Relaxed structures: CuIn

In CuIn, every In atom was replaced by Al or Bi. Each began in the structure of CuIn, and the atoms and the lattice relaxed within its symmetry.

CuIn (R-3m), unstable to distortion according to a learned potential, relaxed in LDA (VASP):
{"group": "R-3m", "cell": {"a": 3.077, "c": 12.273}, "sites": [["Cu", "3b", 0, 0, 0.5], ["In", "3a", 0, 0, 0]]}

CuIn (R-3m), unstable to distortion according to a learned potential, relaxed in WC (SIESTA):
{"group": "R-3m", "cell": {"a": 3.102, "c": 12.619}, "sites": [["Cu", "3b", 0, 0, 0.5], ["In", "3a", 0, 0, 0]]}

CuBi (R-3m), unstable to distortion according to a learned potential, relaxed in PBEsol (GPAW):
{"group": "R-3m", "cell": {"a": 3.888, "c": 9.651}, "sites": [["Bi", "3a", 0, 0, 0], ["Cu", "3b", 0, 0, 0.5]]}

CuBi (R-3m), unstable to distortion according to a learned potential, relaxed in LDA (VASP):
{"group": "R-3m", "cell": {"a": 3.877, "c": 9.47}, "sites": [["Bi", "3a", 0, 0, 0], ["Cu", "3b", 0, 0, 0.5]]}

CuBi (R-3m), held on the lattice of CuIn, relaxed in PBEsol (GPAW):
{"group": "R-3m", "cell": {"a": 3.102, "c": 12.465}, "sites": [["Bi", "3a", 0, 0, 0], ["Cu", "3b", 0, 0, 0.5]]}

CuBi (R-3m), held on the lattice of CuIn, relaxed in LDA (VASP):
{"group": "R-3m", "cell": {"a": 3.078, "c": 12.271}, "sites": [["Bi", "3a", 0, 0, 0], ["Cu", "3b", 0, 0, 0.5]]}

CuBi (R-3m), held on the lattice of CuIn, relaxed in WC (SIESTA):
{"group": "R-3m", "cell": {"a": 3.101, "c": 12.621}, "sites": [["Bi", "3a", 0, 0, 0], ["Cu", "3b", 0, 0, 0.5]]}
